Relaxed structures: BaSrPBr

In BaSrPBr, every Ba atom was replaced by Ca, Cd or Pb. Each began in the structure of BaSrPBr, and the atoms and the lattice relaxed within its symmetry.

BaSrPBr (R3m), relaxed in r2SCAN (VASP):
{"group": "R3m", "cell": {"a": 4.578, "c": 22.954}, "sites": [["Ba", "3a", 0, 0, 0.9996], ["Br", "3a", 0, 0, 0.2314], ["P", "3a", 0, 0, 0.7405], ["Sr", "3a", 0, 0, 0.4733]]}

BaSrPBr (R3m), relaxed in PBEsol (GPAW):
{"group": "R3m", "cell": {"a": 4.523, "c": 22.668}, "sites": [["Ba", "3a", 0, 0, 0.9991], ["Br", "3a", 0, 0, 0.2312], ["P", "3a", 0, 0, 0.7406], ["Sr", "3a", 0, 0, 0.474]]}

BaSrPBr (R3m), relaxed in rev-vdW-DF2 (VASP):
{"group": "R3m", "cell": {"a": 4.541, "c": 22.758}, "sites": [["Ba", "3a", 0, 0, 0.0009], ["Br", "3a", 0, 0, 0.7687], ["P", "3a", 0, 0, 0.2596], ["Sr", "3a", 0, 0, 0.526]]}

BaSrPBr (R3m), relaxed in N12 (VASP):
{"group": "R3m", "cell": {"a": 4.508, "c": 22.89}, "sites": [["Ba", "3a", 0, 0, 0.0005], ["Br", "3a", 0, 0, 0.2315], ["P", "3a", 0, 0, 0.7404], ["Sr", "3a", 0, 0, 0.4725]]}

CaSrPBr (R3m), relaxed in PBEsol (GPAW):
{"group": "R3m", "cell": {"a": 4.301, "c": 21.384}, "sites": [["Br", "3a", 0, 0, 0.761], ["Ca", "3a", 0, 0, 0.9987], ["P", "3a", 0, 0, 0.2685], ["Sr", "3a", 0, 0, 0.527]]}

CaSrPBr (R3m), relaxed in rev-vdW-DF2 (VASP):
{"group": "R3m", "cell": {"a": 4.315, "c": 21.474}, "sites": [["Br", "3a", 0, 0, 0.2393], ["Ca", "3a", 0, 0, 0.0012], ["P", "3a", 0, 0, 0.7313], ["Sr", "3a", 0, 0, 0.473]]}

CaSrPBr (R3m), relaxed in HSE06 (VASP):
{"group": "R3m", "cell": {"a": 4.354, "c": 21.746}, "sites": [["Br", "3a", 0, 0, 0.2384], ["Ca", "3a", 0, 0, 0.0026], ["P", "3a", 0, 0, 0.7317], ["Sr", "3a", 0, 0, 0.472]]}

CdSrPBr (R3m), relaxed in PBEsol (GPAW):
{"group": "R3m", "cell": {"a": 4.283, "c": 21.048}, "sites": [["Br", "3a", 0, 0, 0.2258], ["Cd", "3a", 0, 0, 0.0235], ["P", "3a", 0, 0, 0.7208], ["Sr", "3a", 0, 0, 0.4746]]}

CdSrPBr (R3m), relaxed in rev-vdW-DF2 (VASP):
{"group": "R3m", "cell": {"a": 4.323, "c": 21.073}, "sites": [["Br", "3a", 0, 0, 0.2266], ["Cd", "3a", 0, 0, 0.0217], ["P", "3a", 0, 0, 0.7218], ["Sr", "3a", 0, 0, 0.4747]]}

CdSrPBr (R3m), relaxed in HSE06 (VASP):
{"group": "R3m", "cell": {"a": 4.332, "c": 22.473}, "sites": [["Br", "3a", 0, 0, 0.7806], ["Cd", "3a", 0, 0, 0.9721], ["P", "3a", 0, 0, 0.2763], ["Sr", "3a", 0, 0, 0.5261]]}

PbSrPBr (R3m), relaxed in PBEsol (GPAW):
{"group": "R3m", "cell": {"a": 4.22, "c": 23.507}, "sites": [["Br", "3a", 0, 0, 0.7771], ["P", "3a", 0, 0, 0.2641], ["Pb", "3a", 0, 0, 0.9913], ["Sr", "3a", 0, 0, 0.5226]]}

PbSrPBr (R3m), relaxed in rev-vdW-DF2 (VASP):
{"group": "R3m", "cell": {"a": 4.265, "c": 23.491}, "sites": [["Br", "3a", 0, 0, 0.7764], ["P", "3a", 0, 0, 0.2636], ["Pb", "3a", 0, 0, 0.9924], ["Sr", "3a", 0, 0, 0.5228]]}

PbSrPBr (R3m), relaxed in N12 (VASP):
{"group": "R3m", "cell": {"a": 4.219, "c": 24.098}, "sites": [["Br", "3a", 0, 0, 0.7805], ["P", "3a", 0, 0, 0.263], ["Pb", "3a", 0, 0, 0.9881], ["Sr", "3a", 0, 0, 0.5237]]}

PbSrPBr (R3m), relaxed in HSE06 (VASP):
{"group": "R3m", "cell": {"a": 4.26, "c": 24.541}, "sites": [["Br", "3a", 0, 0, 0.7813], ["P", "3a", 0, 0, 0.2632], ["Pb", "3a", 0, 0, 0.9876], ["Sr", "3a", 0, 0, 0.5232]]}

PbSrPBr (R3m), held on the lattice of BaSrPBr, relaxed in r2SCAN (VASP):
{"group": "R3m", "cell": {"a": 4.578, "c": 22.955}, "sites": [["Br", "3a", 0, 0, 0.2195], ["P", "3a", 0, 0, 0.7364], ["Pb", "3a", 0, 0, 0.0115], ["Sr", "3a", 0, 0, 0.4774]]}

PbSrPBr (R3m), held on the lattice of BaSrPBr, relaxed in PBEsol (GPAW):
{"group": "R3m", "cell": {"a": 4.523, "c": 22.668}, "sites": [["Br", "3a", 0, 0, 0.7798], ["P", "3a", 0, 0, 0.2637], ["Pb", "3a", 0, 0, 0.9891], ["Sr", "3a", 0, 0, 0.5226]]}

PbSrPBr (R3m), held on the lattice of BaSrPBr, relaxed in rev-vdW-DF2 (VASP):
{"group": "R3m", "cell": {"a": 4.541, "c": 22.757}, "sites": [["Br", "3a", 0, 0, 0.7785], ["P", "3a", 0, 0, 0.2633], ["Pb", "3a", 0, 0, 0.9906], ["Sr", "3a", 0, 0, 0.5228]]}

PbSrPBr (R3m), held on the lattice of BaSrPBr, relaxed in HSE06 (VASP):
{"group": "R3m", "cell": {"a": 4.574, "c": 23.038}, "sites": [["Br", "3a", 0, 0, 0.7814], ["P", "3a", 0, 0, 0.2636], ["Pb", "3a", 0, 0, 0.9875], ["Sr", "3a", 0, 0, 0.5227]]}
